Relaxed structures: Cu2ZnSiO4

In Cu2ZnSiO4, every Zn atom was replaced by Mg or Cd. Each began in the structure of Cu2ZnSiO4, and the atoms and the lattice relaxed within its symmetry.

Cu2ZnSiO4 (P-3m1), unstable to distortion according to a learned potential, relaxed in PBEsol (Quantum ESPRESSO):
{"group": "P-3m1", "cell": {"a": 2.896, "c": 11.647}, "sites": [["Cu", "2d", "1/3", "2/3", 0.2496], ["O", "2d", "1/3", "2/3", 0.0977], ["O", "2d", "1/3", "2/3", 0.4242], ["Si", "1b", 0, 0, 0.5], ["Zn", "1a", 0, 0, 0]]}

Cu2ZnSiO4 (P-3m1), unstable to distortion according to a learned potential, relaxed in PBE (SIESTA):
{"group": "P-3m1", "cell": {"a": 2.943, "c": 11.902}, "sites": [["Cu", "2d", "1/3", "2/3", 0.2471], ["O", "2d", "1/3", "2/3", 0.0961], ["O", "2d", "1/3", "2/3", 0.4238], ["Si", "1b", 0, 0, 0.5], ["Zn", "1a", 0, 0, 0]]}

Cu2MgSiO4 (P-3m1), unstable to distortion according to a learned potential, relaxed in PBEsol (Quantum ESPRESSO):
{"group": "P-3m1", "cell": {"a": 2.916, "c": 11.479}, "sites": [["Cu", "2d", "1/3", "2/3", 0.2492], ["Mg", "1a", 0, 0, 0], ["O", "2d", "1/3", "2/3", 0.0968], ["O", "2d", "1/3", "2/3", 0.4238], ["Si", "1b", 0, 0, 0.5]]}

Cu2MgSiO4 (P-3m1), unstable to distortion according to a learned potential, relaxed in PBE (SIESTA):
{"group": "P-3m1", "cell": {"a": 2.957, "c": 11.76}, "sites": [["Cu", "2d", "1/3", "2/3", 0.2466], ["Mg", "1a", 0, 0, 0], ["O", "2d", "1/3", "2/3", 0.0953], ["O", "2d", "1/3", "2/3", 0.4236], ["Si", "1b", 0, 0, 0.5]]}

Cu2CdSiO4 (P-3m1), unstable to distortion according to a learned potential, relaxed in PBEsol (Quantum ESPRESSO):
{"group": "P-3m1", "cell": {"a": 3.026, "c": 11.846}, "sites": [["Cd", "1a", 0, 0, 0], ["Cu", "2d", "1/3", "2/3", 0.2633], ["O", "2d", "1/3", "2/3", 0.1152], ["O", "2d", "1/3", "2/3", 0.4281], ["Si", "1b", 0, 0, 0.5]]}

Cu2CdSiO4 (P-3m1), unstable to distortion according to a learned potential, relaxed in PBE (SIESTA):
{"group": "P-3m1", "cell": {"a": 3.103, "c": 12.004}, "sites": [["Cd", "1a", 0, 0, 0], ["Cu", "2d", "1/3", "2/3", 0.2615], ["O", "2d", "1/3", "2/3", 0.1129], ["O", "2d", "1/3", "2/3", 0.4272], ["Si", "1b", 0, 0, 0.5]]}

Cu2CdSiO4 (P-3m1), held on the lattice of Cu2ZnSiO4, relaxed in PBEsol (Quantum ESPRESSO):
{"group": "P-3m1", "cell": {"a": 2.895, "c": 11.645}, "sites": [["Cd", "1a", 0, 0, 0], ["Cu", "2d", "1/3", "2/3", 0.2655], ["O", "2d", "1/3", "2/3", 0.118], ["O", "2d", "1/3", "2/3", 0.4281], ["Si", "1b", 0, 0, 0.5]]}

Cu2CdSiO4 (P-3m1), held on the lattice of Cu2ZnSiO4, relaxed in PBE (SIESTA):
{"group": "P-3m1", "cell": {"a": 2.942, "c": 11.907}, "sites": [["Cd", "1a", 0, 0, 0], ["Cu", "2d", "1/3", "2/3", 0.2634], ["O", "2d", "1/3", "2/3", 0.1166], ["O", "2d", "1/3", "2/3", 0.4271], ["Si", "1b", 0, 0, 0.5]]}
